Relaxed structures: Mg2Ir5B2Ge

In Mg2Ir5B2Ge, one Ge atom in 4 was replaced by Ga, Sn or Sb. All runs used one cell of 40 atoms, in which the atoms and the lattice relaxed.

Mg2Ir5B2Ge (P4/mbm), relaxed in r2SCAN:
{"group": "P4/mbm", "cell": {"a": 9.404, "c": 2.922}, "sites": [["B", "4g", 0.1252, 0.3748, 0], ["Ge", "2a", 0, 0, 0], ["Ir", "2c", 0, 0.5, 0.5], ["Ir", "8j", 0.0728, 0.2131, 0.5], ["Mg", "4g", 0.1751, 0.6751, 0]]}

Mg2Ir5B2Ge (P4/mbm), relaxed in PBEsol:
{"group": "P4/mbm", "cell": {"a": 9.385, "c": 2.912}, "sites": [["B", "4g", 0.1251, 0.3749, 0], ["Ge", "2a", 0, 0, 0], ["Ir", "2c", 0, 0.5, 0.5], ["Ir", "8j", 0.0723, 0.2133, 0.5], ["Mg", "4g", 0.1752, 0.6752, 0]]}

Mg2Ir5B2Ge (P4/mbm), relaxed in r2SCAN+SOC:
{"group": "P4/mbm", "cell": {"a": 9.402, "c": 2.922}, "sites": [["B", "4g", 0.1251, 0.3749, 0], ["Ge", "2a", 0, 0, 0], ["Ir", "2c", 0, 0.5, 0.5], ["Ir", "8j", 0.0725, 0.2132, 0.5], ["Mg", "4g", 0.1752, 0.6752, 0]]}

Mg2Ir5B2Ge (P4/mbm), relaxed in HSE06:
{"group": "P4/mbm", "cell": {"a": 9.378, "c": 2.909}, "sites": [["B", "4g", 0.125, 0.375, 0], ["Ge", "2a", 0, 0, 0], ["Ir", "2c", 0, 0.5, 0.5], ["Ir", "8j", 0.0726, 0.2131, 0.5], ["Mg", "4g", 0.175, 0.675, 0]]}

Mg2Ir5B2Ge (P4/mbm), relaxed in HISS:
{"group": "P4/mbm", "cell": {"a": 9.337, "c": 2.899}, "sites": [["B", "4g", 0.125, 0.375, 0], ["Ge", "2a", 0, 0, 0], ["Ir", "2c", 0, 0.5, 0.5], ["Ir", "8j", 0.0726, 0.2129, 0.5], ["Mg", "4g", 0.175, 0.675, 0]]}

Ga substituting for Ge in Mg2Ir5B2Ge (P4/mbm), 1 in 4, relaxed in r2SCAN:
{"group": "P4/m", "cell": {"a": 9.399, "c": 5.849}, "sites": [["B", "4j", 0.1244, 0.3732, 0], ["B", "4k", 0.1249, 0.3748, 0.5], ["Ga", "1a", 0, 0, 0], ["Ge", "1b", 0, 0, 0.5], ["Ge", "1c", 0.5, 0.5, 0], ["Ge", "1d", 0.5, 0.5, 0.5], ["Ir", "4i", 0, 0.5, 0.2494], ["Ir", "8l", 0.0729, 0.2139, 0.2522], ["Ir", "8l", 0.2869, 0.4282, 0.2495], ["Mg", "4j", 0.1729, 0.6784, 0], ["Mg", "4k", 0.1755, 0.6748, 0.5]]}

Ga substituting for Ge in Mg2Ir5B2Ge (P4/mbm), 1 in 4, relaxed in PBEsol:
{"group": "P4/m", "cell": {"a": 9.38, "c": 5.828}, "sites": [["B", "4j", 0.1243, 0.3733, 0], ["B", "4k", 0.1248, 0.3749, 0.5], ["Ga", "1a", 0, 0, 0], ["Ge", "1b", 0, 0, 0.5], ["Ge", "1c", 0.5, 0.5, 0], ["Ge", "1d", 0.5, 0.5, 0.5], ["Ir", "4i", 0, 0.5, 0.2494], ["Ir", "8l", 0.0724, 0.2139, 0.2522], ["Ir", "8l", 0.2867, 0.4287, 0.2495], ["Mg", "4j", 0.1735, 0.678, 0], ["Mg", "4k", 0.1755, 0.6751, 0.5]]}

Ga substituting for Ge in Mg2Ir5B2Ge (P4/mbm), 1 in 4, relaxed in HSE06:
{"group": "P4/m", "cell": {"a": 9.375, "c": 5.823}, "sites": [["B", "4j", 0.1242, 0.3734, 0], ["B", "4k", 0.1247, 0.375, 0.5], ["Ga", "1a", 0, 0, 0], ["Ge", "1b", 0, 0, 0.5], ["Ge", "1c", 0.5, 0.5, 0], ["Ge", "1d", 0.5, 0.5, 0.5], ["Ir", "4i", 0, 0.5, 0.2496], ["Ir", "8l", 0.073, 0.2141, 0.2522], ["Ir", "8l", 0.2869, 0.4284, 0.2496], ["Mg", "4j", 0.173, 0.678, 0], ["Mg", "4k", 0.1752, 0.6749, 0.5]]}

Sn substituting for Ge in Mg2Ir5B2Ge (P4/mbm), 1 in 4, relaxed in r2SCAN:
{"group": "P4/m", "cell": {"a": 9.454, "c": 5.871}, "sites": [["B", "4j", 0.1261, 0.3753, 0], ["B", "4k", 0.1272, 0.3805, 0.5], ["Ge", "1b", 0, 0, 0.5], ["Ge", "1c", 0.5, 0.5, 0], ["Ge", "1d", 0.5, 0.5, 0.5], ["Ir", "4i", 0, 0.5, 0.2484], ["Ir", "8l", 0.076, 0.2181, 0.2565], ["Ir", "8l", 0.2872, 0.4303, 0.2492], ["Mg", "4j", 0.1748, 0.6768, 0], ["Mg", "4k", 0.1769, 0.6729, 0.5], ["Sn", "1a", 0, 0, 0]]}

Sn substituting for Ge in Mg2Ir5B2Ge (P4/mbm), 1 in 4, relaxed in PBEsol:
{"group": "P4/m", "cell": {"a": 9.434, "c": 5.851}, "sites": [["B", "4j", 0.126, 0.3752, 0], ["B", "4k", 0.1271, 0.3807, 0.5], ["Ge", "1b", 0, 0, 0.5], ["Ge", "1c", 0.5, 0.5, 0], ["Ge", "1d", 0.5, 0.5, 0.5], ["Ir", "4i", 0, 0.5, 0.2482], ["Ir", "8l", 0.0754, 0.2182, 0.2566], ["Ir", "8l", 0.2871, 0.4306, 0.2491], ["Mg", "4j", 0.1749, 0.6769, 0], ["Mg", "4k", 0.1769, 0.6731, 0.5], ["Sn", "1a", 0, 0, 0]]}

Sn substituting for Ge in Mg2Ir5B2Ge (P4/mbm), 1 in 4, relaxed in HSE06:
{"group": "P4/m", "cell": {"a": 9.427, "c": 5.844}, "sites": [["B", "4j", 0.1259, 0.3758, 0], ["B", "4k", 0.127, 0.3801, 0.5], ["Ge", "1b", 0, 0, 0.5], ["Ge", "1c", 0.5, 0.5, 0], ["Ge", "1d", 0.5, 0.5, 0.5], ["Ir", "4i", 0, 0.5, 0.2489], ["Ir", "8l", 0.0757, 0.218, 0.2559], ["Ir", "8l", 0.2872, 0.4303, 0.2494], ["Mg", "4j", 0.1749, 0.6763, 0], ["Mg", "4k", 0.1766, 0.6733, 0.5], ["Sn", "1a", 0, 0, 0]]}

Sb substituting for Ge in Mg2Ir5B2Ge (P4/mbm), 1 in 4, relaxed in r2SCAN:
{"group": "P4/m", "cell": {"a": 9.454, "c": 5.875}, "sites": [["B", "4j", 0.1266, 0.3768, 0], ["B", "4k", 0.1274, 0.3804, 0.5], ["Ge", "1b", 0, 0, 0.5], ["Ge", "1c", 0.5, 0.5, 0], ["Ge", "1d", 0.5, 0.5, 0.5], ["Ir", "4i", 0, 0.5, 0.2492], ["Ir", "8l", 0.0755, 0.2175, 0.2546], ["Ir", "8l", 0.287, 0.4298, 0.2497], ["Mg", "4j", 0.1769, 0.6739, 0], ["Mg", "4k", 0.1769, 0.6731, 0.5], ["Sb", "1a", 0, 0, 0]]}

Sb substituting for Ge in Mg2Ir5B2Ge (P4/mbm), 1 in 4, relaxed in PBEsol:
{"group": "P4/m", "cell": {"a": 9.432, "c": 5.858}, "sites": [["B", "4j", 0.1265, 0.3766, 0], ["B", "4k", 0.1273, 0.3807, 0.5], ["Ge", "1b", 0, 0, 0.5], ["Ge", "1c", 0.5, 0.5, 0], ["Ge", "1d", 0.5, 0.5, 0.5], ["Ir", "4i", 0, 0.5, 0.249], ["Ir", "8l", 0.075, 0.2178, 0.2549], ["Ir", "8l", 0.2869, 0.4301, 0.2496], ["Mg", "4j", 0.1767, 0.6744, 0], ["Mg", "4k", 0.1769, 0.6733, 0.5], ["Sb", "1a", 0, 0, 0]]}

Sb substituting for Ge in Mg2Ir5B2Ge (P4/mbm), 1 in 4, relaxed in r2SCAN+SOC:
{"group": "P4/m", "cell": {"a": 9.451, "c": 5.876}, "sites": [["B", "4j", 0.1266, 0.3769, 0], ["B", "4k", 0.1273, 0.3805, 0.5], ["Ge", "1b", 0, 0, 0.5], ["Ge", "1c", 0.5, 0.5, 0], ["Ge", "1d", 0.5, 0.5, 0.5], ["Ir", "4i", 0, 0.5, 0.2491], ["Ir", "8l", 0.0753, 0.2176, 0.2546], ["Ir", "8l", 0.2869, 0.4299, 0.2497], ["Mg", "4j", 0.177, 0.674, 0], ["Mg", "4k", 0.1769, 0.6732, 0.5], ["Sb", "1a", 0, 0, 0]]}

Sb substituting for Ge in Mg2Ir5B2Ge (P4/mbm), 1 in 4, relaxed in HSE06:
{"group": "P4/m", "cell": {"a": 9.431, "c": 5.838}, "sites": [["B", "4j", 0.1265, 0.3775, 0], ["B", "4k", 0.1271, 0.3799, 0.5], ["Ge", "1b", 0, 0, 0.5], ["Ge", "1c", 0.5, 0.5, 0], ["Ge", "1d", 0.5, 0.5, 0.5], ["Ir", "4i", 0, 0.5, 0.2494], ["Ir", "8l", 0.0752, 0.2171, 0.2538], ["Ir", "8l", 0.2871, 0.4295, 0.2497], ["Mg", "4j", 0.1769, 0.6735, 0], ["Mg", "4k", 0.1767, 0.6732, 0.5], ["Sb", "1a", 0, 0, 0]]}

Sb substituting for Ge in Mg2Ir5B2Ge (P4/mbm), 1 in 4, relaxed in HISS:
{"group": "P4/m", "cell": {"a": 9.388, "c": 5.819}, "sites": [["B", "4j", 0.1265, 0.3775, 0], ["B", "4k", 0.1271, 0.3799, 0.5], ["Ge", "1b", 0, 0, 0.5], ["Ge", "1c", 0.5, 0.5, 0], ["Ge", "1d", 0.5, 0.5, 0.5], ["Ir", "4i", 0, 0.5, 0.2495], ["Ir", "8l", 0.0752, 0.2168, 0.2537], ["Ir", "8l", 0.2874, 0.4294, 0.2497], ["Mg", "4j", 0.177, 0.6733, 0], ["Mg", "4k", 0.1766, 0.6731, 0.5], ["Sb", "1a", 0, 0, 0]]}
